SnGe4C2Si (I-4)

SnGe4C2Si was modelled from SnGe6Si (I-4; itself made from Ge by substitution) by replacing 33.3% of the Ge by C in an ordered pattern.

VASP relaxed the cell in HSE06, with PBE PAW potentials (C, Si, Ge_d, Sn_d), a 520 eV cutoff, Gaussian smearing of 0.02 eV, 25% exact exchange screened at 0.2 1/Å, and energies, forces and stresses corrected to twice the k-points along each axis by r2SCAN's change. That geometry also served for vdW-DF3-opt1 (Quantum ESPRESSO). A copy was also relaxed with r2SCAN (VASP) and PBEsol (VASP).

Computing times, on virtual CPUs of a shared Intel Xeon server
Method | k-points | One run
HSE06 (VASP) | 3×3×3 | not given
PBEsol (VASP) | 7×7×7 | not given
r2SCAN (VASP) | 7×7×7 | not given
vdW-DF3-opt1 (Quantum ESPRESSO) | 7×7×7 | 5.1 min on 6 CPUs
One run is the wall time to compute the 8-atom cell from scratch, at fixed geometry with those k-points, plus any analysis of its bands, orbitals and charges, which differs between methods. Semilocal runs correct the energies, forces and stresses of HSE06 (VASP) for a coarse k-mesh, and a single run's time leaves them out.

The formation energy's elemental references include diamond-cubic C. Optical values are for the mean permittivity over polarisations, from direct transitions, broadened by 0.1 eV or more, and lack excitons, local fields and phonons. They have a k-mesh of their own (12×12×12), which can leave them a few per cent off. For HSE06 they come from its own bands, often on a coarser mesh. The onset of absorption is not the band gap. In tests on known crystals, it was typically 23% too low in PBEsol and 8% too low in r2SCAN, but 9% too high with the hybrid HSE06. In tests on transparent crystals, the index at 589 nm was typically 11% too high in PBEsol and 6% too high in r2SCAN, and 3 or 4% off with the hybrid HSE06. In tests on known crystals, the index and extinction at 193 nm were typically 0.1 off, and at times 0.6. A method whose gap is too narrow can find absorption in a crystal that is really transparent at that wavelength. The HSE06 k-mesh is coarse, which can put its gap about 0.1 eV off.

data_SnGe4C2Si
_symmetry_space_group_name_H-M 'I-4'
_symmetry_Int_Tables_number 82
_cell_length_a 5.253
_cell_length_b 5.253
_cell_length_c 10.017
_cell_angle_alpha 90
_cell_angle_beta 90
_cell_angle_gamma 90
loop_
_atom_site_label
_atom_site_fract_x
_atom_site_fract_y
_atom_site_fract_z
Si1 0 0 0.5
C1 0 0 0
Ge1 0.1767 0.2632 0.1202
C2 0 0.5 0.25
Sn1 0.5 0 0.25

Si has 4 Ge at 2.42 Å; Sn has 4 Ge at 2.55 Å.

Property | HSE06 | r2SCAN | PBEsol | vdW-DF3-opt1
Band gap (eV) | 1.00 | 0.62 | 0.33 | 0.39
Formation energy (eV/atom) | 0.493 | 0.469 | 0.450 | n/a
Volume per atom (Å³) | 17.27 | 17.45 | 17.25 | n/a
Onset of strong absorption (10 per μm), in eV | 2.36 | 1.84 | 1.60 | n/a
Reflectance at 589 nm (%) | 37.4 | 43.8 | 46.8 | n/a
Refractive index at 589 nm | 4.15 | 4.71 | 4.89 | n/a
Extinction coefficient at 193 nm | 2.66 | 2.78 | 2.71 | n/a

In HSE06 the gap is nearly direct.

In HSE06 it is unstable against its elements.